Tetragonal KLaSn2O6 from first principles

KLaSn2O6 was built from KLaZr2O6 (I-42m; itself made from SrTiO3 by substitution) by replacing Zr by Sn.

Method
Structure relaxed by PBEsol in the program VASP. Relaxed separately: the machine-learned potential MACE-MPA-0.

Computing times, on virtual CPUs of a shared server
Method | k-points | One run
PBEsol (VASP) | 7×7×7 | 1.9 min on 2 CPUs
MACE-MPA-0 | n/a | under 1 s on 1 CPU
One run is the wall time to compute the 10-atom cell from scratch, at fixed geometry with those k-points, plus any analysis of its bands, orbitals and charges, which differs between methods.

A machine-learned potential finds that this structure, once disturbed, distorts and gains at least 5 meV per atom.

Structure
data_KLaSn2O6
_symmetry_space_group_name_H-M 'I-42m'
_symmetry_Int_Tables_number 121
_cell_length_a 5.658
_cell_length_b 5.658
_cell_length_c 8.274
_cell_angle_alpha 90
_cell_angle_beta 90
_cell_angle_gamma 90
loop_
_atom_site_label
_atom_site_fract_x
_atom_site_fract_y
_atom_site_fract_z
O1 0.3088 0.3088 0.2712
O2 0 0.5 0
K1 0 0 0.5
Sn1 0 0.5 0.25
La1 0 0 0

La has 8 O at 2.43 to 2.83 Å.

Properties
Property | PBEsol | MACE-MPA-0
Band gap (eV) | 1.69 | n/a
Formation energy (eV/atom) | −2.211 | −2.243
Volume per atom (Å³) | 13.24 | 13.64
Harmonic-mean electron mass (m_e) | 0.324 | n/a

In PBEsol the gap is direct; the valence edge is mainly O p; the conduction edge is mainly Sn s, O s and O p.

Stability
At 0 K, MACE-MPA-0 finds it unstable, with imaginary vibration at the zone centre (down to 111i cm⁻¹).